BaSrIrZn6 (P3m1)

BaSrIrZn6 was modelled from Ca2IrZn6 (P-3m1) by replacing 50% of the Ca by Ba in an ordered pattern, then replacing Ca by Sr.

Method
PBEsol: plane-wave DFT, gave the structure
HSE06: hybrid DFT, relaxed for itself
PET-OMat-S: machine-learned potential, relaxed for itself

Computing times, on virtual CPUs of a shared AMD EPYC server
Method | k-points | One run
PBEsol | 6×6×5 | 34 s on 1 CPU
r2SCAN | 6×6×5 | 40 s on 1 CPU
HISS | 6×6×5 | 70 s on 6 CPUs
HSE06 | 6×6×5 | 69 s on 6 CPUs
PET-OMat-S | n/a | under 1 s on 1 CPU
One run is the wall time to compute the 9-atom cell from scratch, at fixed geometry with those k-points, plus any analysis of its bands, orbitals and charges, which differs between methods.

A machine-learned potential finds that this structure, once disturbed, distorts and gains at least 7 meV per atom. HSE06 tends to make a metal's bands too wide and its moments too large, so a GGA is often nearer to measurement. The density of states is a broadened average over interpolated bands, and can be 20% or more from the value at the Fermi level itself.

Structure
The crystal is trigonal (P3m1). Its primitive cell in JSON:
{"lattice_angstrom": [[5.8667, 0.0, 0.0], [-2.9333, 5.0807, 0.0], [0.0, 0.0, 5.991]], "species": ["Ba", "Sr", "Zn", "Zn", "Zn", "Zn", "Zn", "Zn", "Ir"], "fractional": [[0.3333, 0.6667, 0.1414], [0.6667, 0.3333, 0.8507], [0.1627, 0.8373, 0.6674], [0.8317, 0.1683, 0.3341], [0.1627, 0.3254, 0.6674], [0.8317, 0.6635, 0.3341], [0.6746, 0.8373, 0.6674], [0.3365, 0.1683, 0.3341], [0.0, 0.0, 0.0032]]}

Stability
At 0 K, r2SCAN in a DFT program finds no imaginary vibration at the zone centre, though PET-OMat-S finds it unstable, with imaginary vibration in a supercell of 72 atoms (down to 27i cm⁻¹).

Properties
Method | Formation energy (eV/atom) | Volume per atom (Å³) | Bulk modulus (GPa) | Density of states at E_F (states/eV per atom)
PBEsol | −0.162 | 19.84 | n/a | 0.48
HSE06 | −0.185 | 21.75 | n/a | 0.43
PET-OMat-S | −0.196 | 21.72 | 36 | n/a

It has no band gap in PBEsol. It has none in HISS or HSE06 either.